Computed properties of Mg4AuCu3 (P4/mmm)

Mg4AuCu3 was derived from Mg4IrCu3 (P4/mmm) by replacing Ir by Au.

We optimised the atoms and lattice with plane-wave r2SCAN in our DFT code, keeping the symmetry. For comparison we relaxed it with PBEsol (our DFT code) and the machine-learned potential PET-MAD-S 1.6.

Computing times, on virtual CPUs of a shared AMD EPYC server
Method | k-points | One run
r2SCAN (our DFT code) | 8×8×6 | 56 s on 1 CPU
PBEsol (our DFT code) | 8×8×6 | 42 s on 1 CPU
MS0 (VASP) | 8×8×6 | not given
r2SCAN+SOC (our DFT code) | 8×8×6 | 85 s on 2 CPUs
HSE06 (our DFT code) | 7×7×5 | 43 s on 6 CPUs
PET-MAD-S 1.6 | n/a | under 1 s on 1 CPU
One run is the wall time to compute the 8-atom cell from scratch, at fixed geometry with those k-points, plus any analysis of its bands, orbitals and charges, which differs between methods.

The resistivity is only the part that phonons cause in a perfect, ordered crystal, by the Boltzmann equation with harmonic phonons and no thermal expansion. In tests, half of 74 compounds measured 1.1 to 2 times r2SCAN's value, or 1.2 to 2.1 times PBEsol's, in part from their defects. A quarter measured more, carbides often several times as much, and a few about a third less than was computed. Spin-orbit coupling is left out, and can matter with Au: in tests with Ta, W, Re, Ir and Pt, leaving it out put the resistivity 4 to 36% low. The mean over directions is the inverse of the mean conductivity, and is near a polycrystal's value.

data_Mg4AuCu3
_symmetry_space_group_name_H-M 'P4/mmm'
_symmetry_Int_Tables_number 123
_cell_length_a 4.43
_cell_length_b 4.43
_cell_length_c 6.427
_cell_angle_alpha 90
_cell_angle_beta 90
_cell_angle_gamma 90
loop_
_atom_site_label
_atom_site_fract_x
_atom_site_fract_y
_atom_site_fract_z
Mg1 0 0.5 0.2562
Cu1 0 0 0.5
Cu2 0.5 0.5 0
Cu3 0.5 0.5 0.5
Au1 0 0 0

At 0 K, r2SCAN finds no imaginary vibration in a supercell of 144 atoms, though PET-MAD-S 1.6 finds a vibration that is very soft or unstable.

Method | Formation energy (eV/atom) | Volume per atom (Å³) | Resistivity from phonons at 300 K (mean over directions), in μΩ cm | Bulk modulus (GPa)
r2SCAN | −0.203 | 15.77 | 5.21 | n/a
PBEsol | −0.197 | 15.62 | 5.39 | 81
PET-MAD-S 1.6 | −0.212 | 15.78 | n/a | 76

It has no band gap in r2SCAN. It has none in HSE06 either.